Relaxed structures: Ta2Nb2VC5

Biaxial strain was applied to Ta2Nb2VC5 in the (0001) plane. Positive strain is tensile. The atoms and the rest of the lattice relaxed, so that the only stress is the imposed one.

Ta2Nb2VC5 (R3m), relaxed in PBEsol (VASP):
{"group": "R3m", "cell": {"a": 3.112, "c": 37.793}, "sites": [["C", "3a", 0, 0, 0.0996], ["C", "3a", 0, 0, 0.2966], ["C", "3a", 0, 0, 0.5022], ["C", "3a", 0, 0, 0.6984], ["C", "3a", 0, 0, 0.903], ["Nb", "3a", 0, 0, 0.8006], ["Nb", "3a", 0, 0, 0.9968], ["Ta", "3a", 0, 0, 0.2029], ["Ta", "3a", 0, 0, 0.3995], ["V", "3a", 0, 0, 0.6004]]}

Ta2Nb2VC5 (R3m), -0.75% biaxial strain in the (0001) plane, relaxed in r2SCAN (VASP):
{"group": "R3m", "cell": {"a": 3.109, "c": 38.266}, "sites": [["C", "3a", 0, 0, 0.0995], ["C", "3a", 0, 0, 0.2967], ["C", "3a", 0, 0, 0.5023], ["C", "3a", 0, 0, 0.6987], ["C", "3a", 0, 0, 0.9027], ["Nb", "3a", 0, 0, 0.8006], ["Nb", "3a", 0, 0, 0.9969], ["Ta", "3a", 0, 0, 0.2027], ["Ta", "3a", 0, 0, 0.3995], ["V", "3a", 0, 0, 0.6004]]}

Ta2Nb2VC5 (R3m), -0.75% biaxial strain in the (0001) plane, relaxed in PBEsol (VASP):
{"group": "R3m", "cell": {"a": 3.088, "c": 38.013}, "sites": [["C", "3a", 0, 0, 0.0996], ["C", "3a", 0, 0, 0.2965], ["C", "3a", 0, 0, 0.5022], ["C", "3a", 0, 0, 0.6985], ["C", "3a", 0, 0, 0.9031], ["Nb", "3a", 0, 0, 0.8006], ["Nb", "3a", 0, 0, 0.997], ["Ta", "3a", 0, 0, 0.2028], ["Ta", "3a", 0, 0, 0.3994], ["V", "3a", 0, 0, 0.6003]]}

Ta2Nb2VC5 (R3m), +0.75% biaxial strain in the (0001) plane, relaxed in r2SCAN (VASP):
{"group": "R3m", "cell": {"a": 3.156, "c": 37.847}, "sites": [["C", "3a", 0, 0, 0.0976], ["C", "3a", 0, 0, 0.3013], ["C", "3a", 0, 0, 0.4976], ["C", "3a", 0, 0, 0.7032], ["C", "3a", 0, 0, 0.9006], ["Nb", "3a", 0, 0, 0.0035], ["Nb", "3a", 0, 0, 0.1997], ["Ta", "3a", 0, 0, 0.6002], ["Ta", "3a", 0, 0, 0.797], ["V", "3a", 0, 0, 0.3994]]}

Ta2Nb2VC5 (R3m), +0.75% biaxial strain in the (0001) plane, relaxed in PBEsol (VASP):
{"group": "R3m", "cell": {"a": 3.135, "c": 37.57}, "sites": [["C", "3a", 0, 0, 0.0996], ["C", "3a", 0, 0, 0.2966], ["C", "3a", 0, 0, 0.5023], ["C", "3a", 0, 0, 0.6984], ["C", "3a", 0, 0, 0.9029], ["Nb", "3a", 0, 0, 0.8005], ["Nb", "3a", 0, 0, 0.9966], ["Ta", "3a", 0, 0, 0.203], ["Ta", "3a", 0, 0, 0.3996], ["V", "3a", 0, 0, 0.6004]]}

Ta2Nb2VC5 (R3m), +1.5% biaxial strain in the (0001) plane, relaxed in r2SCAN (VASP):
{"group": "R3m", "cell": {"a": 3.179, "c": 37.646}, "sites": [["C", "3a", 0, 0, 0.0994], ["C", "3a", 0, 0, 0.2969], ["C", "3a", 0, 0, 0.5025], ["C", "3a", 0, 0, 0.6986], ["C", "3a", 0, 0, 0.9023], ["Nb", "3a", 0, 0, 0.8002], ["Nb", "3a", 0, 0, 0.9962], ["Ta", "3a", 0, 0, 0.2032], ["Ta", "3a", 0, 0, 0.3999], ["V", "3a", 0, 0, 0.6007]]}

Ta2Nb2VC5 (R3m), +1.5% biaxial strain in the (0001) plane, relaxed in PBEsol (VASP):
{"group": "R3m", "cell": {"a": 3.159, "c": 37.353}, "sites": [["C", "3a", 0, 0, 0.0995], ["C", "3a", 0, 0, 0.2967], ["C", "3a", 0, 0, 0.5024], ["C", "3a", 0, 0, 0.6984], ["C", "3a", 0, 0, 0.9028], ["Nb", "3a", 0, 0, 0.8004], ["Nb", "3a", 0, 0, 0.9964], ["Ta", "3a", 0, 0, 0.2032], ["Ta", "3a", 0, 0, 0.3997], ["V", "3a", 0, 0, 0.6005]]}

Ta2Nb2VC5 (R3m), +1.5% biaxial strain in the (0001) plane, other dimensions held, relaxed in r2SCAN (VASP):
{"group": "R3m", "cell": {"a": 3.179, "c": 38.061}, "sites": [["C", "3a", 0, 0, 0.0993], ["C", "3a", 0, 0, 0.297], ["C", "3a", 0, 0, 0.5024], ["C", "3a", 0, 0, 0.6987], ["C", "3a", 0, 0, 0.9022], ["Nb", "3a", 0, 0, 0.8002], ["Nb", "3a", 0, 0, 0.9964], ["Ta", "3a", 0, 0, 0.203], ["Ta", "3a", 0, 0, 0.3999], ["V", "3a", 0, 0, 0.6007]]}

Ta2Nb2VC5 (R3m), +1.5% biaxial strain in the (0001) plane, other dimensions held, relaxed in PBEsol (VASP):
{"group": "R3m", "cell": {"a": 3.159, "c": 37.793}, "sites": [["C", "3a", 0, 0, 0.0995], ["C", "3a", 0, 0, 0.2968], ["C", "3a", 0, 0, 0.5023], ["C", "3a", 0, 0, 0.6985], ["C", "3a", 0, 0, 0.9027], ["Nb", "3a", 0, 0, 0.8004], ["Nb", "3a", 0, 0, 0.9966], ["Ta", "3a", 0, 0, 0.203], ["Ta", "3a", 0, 0, 0.3997], ["V", "3a", 0, 0, 0.6005]]}
